Relaxed structures: GeSi3

Films of GeSi3 with (11-20) faces were cut to different thicknesses. Hydrogen caps every broken bond. Indices refer to the conventional cell of the ordered crystal (R3m). On the cubic axes of the simpler crystal in which Si and Ge aren't told apart, (11-20) is of the type {110}. The in-plane lattice was held at the bulk's, and all atoms relaxed.

GeSi3 (R3m), relaxed in PBEsol (GPAW):
{"group": "R3m", "cell": {"a": 3.888, "c": 19.037}, "sites": [["Ge", "3a", 0, 0, 0.125], ["Si", "3a", 0, 0, 0.2515], ["Si", "3a", 0, 0, 0.625], ["Si", "3a", 0, 0, 0.7485]]}

The (11-20) surface of GeSi3 (R3m), 3.9 Å film, hydrogen-capped, relaxed in PBEsol (GPAW):
16
Lattice="6.731 0 0 -2.2456 6.3484 0 0 0 17.4812" pbc="T T F"
H 4.093 1.824 6.525
H 2.672 5.278 6.547
H 0.398 2.069 6.575
H -0.4 5.087 6.565
Si 1.111 1.567 7.806
Ge 3.359 2.38 7.787
Si 3.398 4.765 7.766
Si -1.135 5.569 7.792
Si 4.52 1.591 9.715
Si -0.012 2.395 9.689
Si -0.011 4.741 9.675
Ge 2.236 5.554 9.694
H 0.723 1.912 10.916
H 3.795 2.104 10.934
H -0.724 5.243 10.906
H 2.97 4.998 10.956

The (11-20) surface of GeSi3 (R3m), 5.8 Å film, hydrogen-capped, relaxed in PBEsol (GPAW):
20
Lattice="6.731 0 0 -2.2456 6.3484 0 0 0 19.4252" pbc="T T F"
H 4.081 1.824 6.506
H 2.684 5.295 6.546
H 0.385 2.054 6.58
H -0.39 5.087 6.581
Si 1.106 1.566 7.815
Ge 3.353 2.382 7.773
Si 3.401 4.767 7.765
Si -1.128 5.566 7.81
Si 4.509 1.597 9.713
Si -0.008 2.386 9.713
Si -0.018 4.748 9.713
Ge 2.253 5.548 9.713
Si 1.106 1.566 11.611
Si -1.128 5.566 11.616
Ge 3.353 2.382 11.652
Si 3.401 4.767 11.661
H 0.385 2.054 12.845
H -0.39 5.087 12.844
H 4.081 1.824 12.919
H 2.684 5.295 12.88

The (11-20) surface of GeSi3 (R3m), 7.8 Å film, hydrogen-capped, relaxed in PBEsol (GPAW):
24
Lattice="6.731 0 0 -2.2456 6.3484 0 0 0 21.3692" pbc="T T F"
H 4.074 1.821 6.499
H 2.691 5.294 6.531
H 0.381 2.054 6.593
H -0.385 5.091 6.59
Si 1.107 1.567 7.825
Ge 3.354 2.383 7.769
Si 3.399 4.768 7.756
Si -1.13 5.566 7.816
Si 4.512 1.597 9.709
Si -0.004 2.385 9.727
Si -0.024 4.749 9.724
Ge 2.247 5.55 9.704
Si 1.099 1.574 11.645
Si -1.127 5.559 11.642
Ge 3.37 2.376 11.666
Si 3.389 4.771 11.66
Si -0.016 4.741 13.544
Si 4.522 1.593 13.613
Si -0.007 2.392 13.553
Ge 2.232 5.557 13.6
H 0.738 1.917 14.779
H 3.813 2.119 14.838
H -0.742 5.228 14.776
H 2.952 4.995 14.87
